Computed properties of W4CoAg (R-3m)

This crystal was modelled from W4CoCu (R-3m; itself made from NiSi2 by substitution) by replacing Cu by Ag.

How was it computed?
PBEsol: plane-wave DFT (VASP), gave the structure
PET-OMat-S: machine-learned potential, relaxed for itself

Computing times, on virtual CPUs of a shared Intel Xeon server
Method | k-points | One run
PBEsol (VASP) | 11×11×11 | 3.3 min on 8 CPUs
PET-OMat-S | n/a | under 1 s on 1 CPU
One run is the wall time to compute the 6-atom cell from scratch, at fixed geometry with those k-points, plus any analysis of its bands, orbitals and charges, which differs between methods.

An atom moved by 1.1 Å as the cell relaxed, so its bonds may not be those that it was built with. The cell's proportions changed by 22% as it relaxed. A machine-learned potential finds that this structure, once disturbed, distorts and gains at least 207 meV per atom. The density of states is a broadened average over interpolated bands, and can be 20% or more from the value at the Fermi level itself. The spins were started parallel, and another order may lie lower.

What does the calculation predict?
Formation energy (eV/atom): PBEsol gives 0.802, PET-OMat-S gives 0.775
Spin moment per atom (μB): PBEsol gives 0.06
Volume per atom (Å³): PBEsol gives 15.91, PET-OMat-S gives 16.43
Density of states at E_F (states/eV per atom): PBEsol gives 1.00

It has no band gap in PBEsol, and the states at the Fermi level are mainly W d and Co d.

What is known of its stability?
At 0 K, PET-OMat-S finds it unstable, with imaginary vibration at the zone centre (down to 62i cm⁻¹). In PBEsol it is unstable against its elements.

Where are the atoms?
data_W4CoAg
_symmetry_space_group_name_H-M 'R-3m'
_symmetry_Int_Tables_number 166
_cell_length_a 4.51
_cell_length_b 4.51
_cell_length_c 16.261
_cell_angle_alpha 90
_cell_angle_beta 90
_cell_angle_gamma 120
loop_
_atom_site_label
_atom_site_fract_x
_atom_site_fract_y
_atom_site_fract_z
Co1 0 0 0.5
Ag1 0 0 0
W1 0 0 0.3608
W2 0 0 0.2025